PrNdO3 (P3m1)

PrNdO3 was modelled from PrSmO3 (P2/m; itself made from Pr2O3 by substitution) by rearranging the Pr and Sm atoms into a pattern of space group P3m1, then replacing Sm by Nd.

We optimised the atoms and lattice with plane-wave PBEsol, keeping the symmetry. For comparison we relaxed it with the machine-learned potential SevenNet-0.

Computing times, on virtual CPUs of a shared Intel Xeon (Granite Rapids) server
Method | k-points | One run
PBEsol | 12×12×7 | 66 s on 6 CPUs
HSE03 | 7×7×4 | 6.6 min on 2 CPUs
SevenNet-0 | n/a | under 1 s on 1 CPU
One run is the wall time to compute the 5-atom cell from scratch, at fixed geometry with those k-points, plus any analysis of its bands, orbitals and charges, which differs between methods.

The density of states is a broadened average over interpolated bands, and can be 20% or more from the value at the Fermi level itself. PBEsol often misses the gap of magnetic compounds like this one. PBEsol: Without U the 4f levels lie too near the Fermi level. The spins were started parallel, and another order may lie lower.

Property | PBEsol | SevenNet-0
Formation energy (eV/atom) | −3.373 | −3.349
Spin moment per atom (μB) | 1.00 | n/a
Volume per atom (Å³) | 14.47 | 15.91
Bulk modulus (GPa) | n/a | 118
Density of states at E_F (states/eV per atom) | 2.13 | n/a

It has no band gap in PBEsol, and the states at the Fermi level are mainly Pr f and Nd f.

At 0 K, SevenNet-0 finds no imaginary vibration in a supercell of 40 atoms.

data_PrNdO3
_symmetry_space_group_name_H-M 'P3m1'
_symmetry_Int_Tables_number 156
_cell_length_a 3.775
_cell_length_b 3.775
_cell_length_c 5.862
_cell_angle_alpha 90
_cell_angle_beta 90
_cell_angle_gamma 120
loop_
_atom_site_label
_atom_site_fract_x
_atom_site_fract_y
_atom_site_fract_z
O1 0.3333 0.6667 0.3581
O2 0.6667 0.3333 0.6513
O3 0 0 0.0008
Pr1 0.3333 0.6667 0.7556
Nd1 0.6667 0.3333 0.2418